LaCu2BiO2Te2 (P4mm)

LaCu2BiO2Te2 was built from LaCu2BiO2Se2 (P4mm) by replacing Se by Te.

PBEsol: plane-wave DFT (our DFT code), gave the structure
HSE06: hybrid DFT (our DFT code), relaxed for itself
SevenNet-l3i5: machine-learned potential, relaxed for itself
r2SCAN: meta-GGA DFT (our DFT code), relaxed for itself

Computing times, on virtual CPUs of a shared AMD EPYC server
Method | k-points | One run
PBEsol (our DFT code) | 9×9×4 | 61 s on 1 CPU
r2SCAN (our DFT code) | 9×9×4 | 61 s on 1 CPU
MS-B86bl (VASP) | 9×9×4 | not given
HSE06 (our DFT code) | 9×9×4 | 1.8 min on 8 CPUs
SevenNet-l3i5 | n/a | under 1 s on 1 CPU
One run is the wall time to compute the 8-atom cell from scratch, at fixed geometry with those k-points, plus any analysis of its bands, orbitals and charges, which differs between methods.

Spin-orbit coupling is left out of the properties listed below, though the crystal holds Bi and Te.

{"space_group": "P4mm (No. 99)", "abc_angstrom": [4.078, 4.078, 9.305], "angles": [90, 90, 90], "sites": [["O", "2c", 0, 0.5, 0.1454], ["Cu", "2c", 0, 0.5, 0.6478], ["Te", "1a", 0, 0, 0.4697], ["Te", "1b", 0.5, 0.5, 0.8231], ["La", "1a", 0, 0, 0.014], ["Bi", "1b", 0.5, 0.5, 0.2704]]}

Method | Band gap (eV) | Formation energy (eV/atom) | Volume per atom (Å³) | Highest phonon at Γ (cm⁻¹)
PBEsol | 0.07 | −1.231 | 19.35 | 398
HSE06 | 0.68 | −1.320 | 20.04 | 407
SevenNet-l3i5 | n/a | −1.232 | 20.53 | 366
r2SCAN | 0.24 | −1.329 | 20.05 | 396

At 0 K, PBEsol finds almost no stiffness against one strain.